Pd3Te3Se (Cm)

This crystal was modelled from Pd3Te4 (C2/m) by replacing 25% of the Te by Se in an ordered pattern.

Method
The DFT code relaxed the cell in r2SCAN, with the DFT code's soft PAW datasets, plane waves to 500 eV, Gaussian smearing of 0.1 eV. A copy was also relaxed with the hybrid HISS and PBEsol.

Computing times, on virtual CPUs of a shared AMD EPYC server
Method | k-points | One run
r2SCAN | 8×8×8 | 2.8 min on 2 CPUs
PBEsol | 8×8×8 | 3.2 min on 1 CPU
r2SCAN+SOC | 8×8×8 | 4.9 min on 4 CPUs
HISS | 7×7×7 | 2.6 min on 8 CPUs
One run is the wall time to compute the 7-atom cell from scratch, at fixed geometry with those k-points, plus any analysis of its bands, orbitals and charges, which differs between methods.

HISS tends to make a metal's bands too wide and its moments too large, so a GGA is often nearer to measurement. HISS is a doubly range-separated hybrid on PBE, with exact exchange only at middle range. The density of states is a broadened average over interpolated bands, and can be 20% or more from the value at the Fermi level itself. The k-mesh alone can make changes of about 3% in the density of states, so its trend here is hardly resolved.

Structure
The crystal is monoclinic (Cm). Its primitive cell in extended XYZ format, in Å:
7
Lattice="0 -4.1268 0 -6.6341 2.0634 -0.0857 -3.0014 2.0634 -5.8405" pbc="T T T"
Pd -3.065 2.063 -5.758
Pd -7.233 0 -4.283
Pd -2.426 0 -1.689
Se -2.998 -2.063 -3.177
Te -6.466 2.063 -2.731
Te -4.933 0 -5.734
Te -4.787 0 -0.248

Properties
Formation energy (eV/atom): r2SCAN gives −0.332, PBEsol gives −0.348
Volume per atom (Å³): r2SCAN gives 22.69, HISS gives 22.18, PBEsol gives 21.76
Bulk modulus (GPa): r2SCAN gives 74, PBEsol gives 86
Density of states within 0.4 eV of E_F (states/eV per atom): r2SCAN gives 0.49, HISS gives 0.36, PBEsol gives 0.49
Shear modulus (GPa): r2SCAN gives 24, PBEsol gives 26

It has no band gap in r2SCAN, and the states at the Fermi level are mainly Te p and Pd d. It has none in HISS either.

Stability
At 0 K, the machine-learned potential SevenNet-0 finds almost no stiffness against one strain. Its r2SCAN energy of mixing from Pd3Te4 and Pd3Se4 in the C2/m structure is +9 meV/atom.